Crystal record: Pd7Ag4 (C2/m)

This crystal was built from Pt7Ag4 (C2/m) by replacing Pt by Pd.

VASP relaxed the cell in r2SCAN, with PBE PAW potentials (Pd, Ag), a 450 eV cutoff, Gaussian smearing of 0.1 eV. A copy was also relaxed with PBEsol (VASP) and the machine-learned potential SevenNet-l3i5.

Computing times, on virtual CPUs of a shared Intel Xeon server
Method | k-points | One run
r2SCAN (VASP) | 12×5×12 | not given
r2SCAN (GPAW) | 12×5×12 | 80 min on 8 CPUs
PBEsol (VASP) | 12×5×12 | not given
OFR2 (VASP) | 12×5×12 | not given
SevenNet-l3i5 | n/a | 1.4 s on 1 CPU
PBEsol+DMFT (w2dynamics) | 12×6×12 | not given
One run is the wall time to compute the 11-atom cell from scratch, at fixed geometry with those k-points, plus any analysis of its bands, orbitals and charges, which differs between methods. DMFT's k-points and times are for primitive cells, which can have fewer atoms, and one run covers its bands and all the iterations of its loop.

The density of states is a broadened average over interpolated bands, and can be 20% or more from the value at the Fermi level itself.

Property | Method and value
Formation energy (eV/atom) | r2SCAN gives −0.045, PBEsol gives −0.028, SevenNet-l3i5 gives −0.028
Volume per atom (Å³) | r2SCAN gives 15.73, PBEsol gives 15.21, SevenNet-l3i5 gives 16.19
Bulk modulus (GPa) | SevenNet-l3i5 gives 138
Density of states within 0.4 eV of E_F (states/eV per atom) | r2SCAN gives 0.90, PBEsol gives 0.94

It has no band gap in r2SCAN, and the states at the Fermi level are mainly Pd d. Dynamical mean-field theory (PBEsol+DMFT in w2dynamics; U = 5.1 eV and J = 0.7 eV on Pd d) describes the paramagnet at 600 K. Such results depend on U and J. The paramagnet is a Fermi liquid. It has a mass enhancement of 1.2 and no large unscreened d moment.

At 0 K, SevenNet-l3i5 finds no imaginary vibration in a supercell of 22 atoms.

data_Pd7Ag4
_symmetry_space_group_name_H-M 'C2/m'
_symmetry_Int_Tables_number 12
_cell_length_a 18.46
_cell_length_b 2.798
_cell_length_c 6.902
_cell_angle_alpha 90
_cell_angle_beta 103.9
_cell_angle_gamma 90
loop_
_atom_site_label
_atom_site_fract_x
_atom_site_fract_y
_atom_site_fract_z
Ag1 0.2756 0 0.1872
Ag2 0.6356 0 0.0881
Pd1 0 0 0
Pd2 0.0864 0 0.7204
Pd3 0.1819 0 0.4536
Pd4 0.5469 0 0.3629